Relaxed structures: LaNiO2

Hydrostatic pressure was applied to LaNiO2. The atoms and the lattice relaxed at each pressure.

LaNiO2 (P4/mmm), spin-polarized, relaxed in PBEsol+U (VASP):
{"group": "P4/mmm", "cell": {"a": 3.918, "c": 3.309}, "sites": [["La", "1a", 0, 0, 0], ["Ni", "1d", 0.5, 0.5, 0.5], ["O", "2e", 0, 0.5, 0.5]]}

LaNiO2 (P4/mmm), spin-polarized, relaxed in OFR2 (VASP):
{"group": "P4/mmm", "cell": {"a": 3.9, "c": 3.36}, "sites": [["La", "1a", 0, 0, 0], ["Ni", "1d", 0.5, 0.5, 0.5], ["O", "2e", 0, 0.5, 0.5]]}

LaNiO2 (P4/mmm), spin-polarized, relaxed in HSEsol (our DFT code):
{"group": "P4/mmm", "cell": {"a": 3.929, "c": 3.307}, "sites": [["La", "1a", 0, 0, 0], ["Ni", "1d", 0.5, 0.5, 0.5], ["O", "2e", 0, 0.5, 0.5]]}

LaNiO2 (P4/mmm), at 5 GPa, spin-polarized, relaxed in r2SCAN (our DFT code):
{"group": "P4/mmm", "cell": {"a": 3.913, "c": 3.33}, "sites": [["La", "1a", 0, 0, 0], ["Ni", "1d", 0.5, 0.5, 0.5], ["O", "2e", 0, 0.5, 0.5]]}

LaNiO2 (P4/mmm), at 5 GPa, spin-polarized, relaxed in PBEsol (our DFT code) (doubtful):
{"group": "P4/mmm", "cell": {"a": 3.853, "c": 3.312}, "sites": [["La", "1a", 0, 0, 0], ["Ni", "1d", 0.5, 0.5, 0.5], ["O", "2e", 0, 0.5, 0.5]]}

LaNiO2 (P4/mmm), at 5 GPa, spin-polarized, relaxed in PBEsol+U (VASP):
{"group": "P4/mmm", "cell": {"a": 3.886, "c": 3.265}, "sites": [["La", "1a", 0, 0, 0], ["Ni", "1d", 0.5, 0.5, 0.5], ["O", "2e", 0, 0.5, 0.5]]}

LaNiO2 (P4/mmm), at 5 GPa, spin-polarized, relaxed in OFR2 (VASP):
{"group": "P4/mmm", "cell": {"a": 3.869, "c": 3.314}, "sites": [["La", "1a", 0, 0, 0], ["Ni", "1d", 0.5, 0.5, 0.5], ["O", "2e", 0, 0.5, 0.5]]}

LaNiO2 (P4/mmm), at 5 GPa, spin-polarized, relaxed in HSEsol (our DFT code):
{"group": "P4/mmm", "cell": {"a": 3.897, "c": 3.266}, "sites": [["La", "1a", 0, 0, 0], ["Ni", "1d", 0.5, 0.5, 0.5], ["O", "2e", 0, 0.5, 0.5]]}

LaNiO2 (P4/mmm), at 5 GPa, spin-polarized, relaxed in HSE06 (our DFT code):
{"group": "P4/mmm", "cell": {"a": 3.94, "c": 3.287}, "sites": [["La", "1a", 0, 0, 0], ["Ni", "1d", 0.5, 0.5, 0.5], ["O", "2e", 0, 0.5, 0.5]]}

LaNiO2 (P4/mmm), at 10 GPa, spin-polarized, relaxed in r2SCAN (our DFT code):
{"group": "P4/mmm", "cell": {"a": 3.884, "c": 3.291}, "sites": [["La", "1a", 0, 0, 0], ["Ni", "1d", 0.5, 0.5, 0.5], ["O", "2e", 0, 0.5, 0.5]]}

LaNiO2 (P4/mmm), at 10 GPa, spin-polarized, relaxed in PBEsol (our DFT code) (doubtful):
{"group": "P4/mmm", "cell": {"a": 3.828, "c": 3.271}, "sites": [["La", "1a", 0, 0, 0], ["Ni", "1d", 0.5, 0.5, 0.5], ["O", "2e", 0, 0.5, 0.5]]}

LaNiO2 (P4/mmm), at 10 GPa, spin-polarized, relaxed in PBEsol+U (VASP):
{"group": "P4/mmm", "cell": {"a": 3.857, "c": 3.226}, "sites": [["La", "1a", 0, 0, 0], ["Ni", "1d", 0.5, 0.5, 0.5], ["O", "2e", 0, 0.5, 0.5]]}

LaNiO2 (P4/mmm), at 10 GPa, spin-polarized, relaxed in OFR2 (VASP):
{"group": "P4/mmm", "cell": {"a": 3.843, "c": 3.274}, "sites": [["La", "1a", 0, 0, 0], ["Ni", "1d", 0.5, 0.5, 0.5], ["O", "2e", 0, 0.5, 0.5]]}

LaNiO2 (P4/mmm), at 10 GPa, spin-polarized, relaxed in HSEsol (our DFT code):
{"group": "P4/mmm", "cell": {"a": 3.869, "c": 3.23}, "sites": [["La", "1a", 0, 0, 0], ["Ni", "1d", 0.5, 0.5, 0.5], ["O", "2e", 0, 0.5, 0.5]]}

LaNiO2 (P4/mmm), at 10 GPa, spin-polarized, relaxed in HSE06 (our DFT code):
{"group": "P4/mmm", "cell": {"a": 3.909, "c": 3.248}, "sites": [["La", "1a", 0, 0, 0], ["Ni", "1d", 0.5, 0.5, 0.5], ["O", "2e", 0, 0.5, 0.5]]}

LaNiO2 (P4/mmm), at 15 GPa, spin-polarized, relaxed in r2SCAN (our DFT code):
{"group": "P4/mmm", "cell": {"a": 3.858, "c": 3.256}, "sites": [["La", "1a", 0, 0, 0], ["Ni", "1d", 0.5, 0.5, 0.5], ["O", "2e", 0, 0.5, 0.5]]}

LaNiO2 (P4/mmm), at 15 GPa, spin-polarized, relaxed in PBEsol (our DFT code) (doubtful):
{"group": "P4/mmm", "cell": {"a": 3.805, "c": 3.235}, "sites": [["La", "1a", 0, 0, 0], ["Ni", "1d", 0.5, 0.5, 0.5], ["O", "2e", 0, 0.5, 0.5]]}

LaNiO2 (P4/mmm), at 15 GPa, spin-polarized, relaxed in PBEsol+U (VASP):
{"group": "P4/mmm", "cell": {"a": 3.832, "c": 3.192}, "sites": [["La", "1a", 0, 0, 0], ["Ni", "1d", 0.5, 0.5, 0.5], ["O", "2e", 0, 0.5, 0.5]]}

LaNiO2 (P4/mmm), at 15 GPa, spin-polarized, relaxed in OFR2 (VASP):
{"group": "P4/mmm", "cell": {"a": 3.821, "c": 3.236}, "sites": [["La", "1a", 0, 0, 0], ["Ni", "1d", 0.5, 0.5, 0.5], ["O", "2e", 0, 0.5, 0.5]]}

LaNiO2 (P4/mmm), at 15 GPa, spin-polarized, relaxed in HSEsol (our DFT code):
{"group": "P4/mmm", "cell": {"a": 3.844, "c": 3.196}, "sites": [["La", "1a", 0, 0, 0], ["Ni", "1d", 0.5, 0.5, 0.5], ["O", "2e", 0, 0.5, 0.5]]}

LaNiO2 (P4/mmm), at 15 GPa, spin-polarized, relaxed in HSE06 (our DFT code):
{"group": "P4/mmm", "cell": {"a": 3.882, "c": 3.213}, "sites": [["La", "1a", 0, 0, 0], ["Ni", "1d", 0.5, 0.5, 0.5], ["O", "2e", 0, 0.5, 0.5]]}
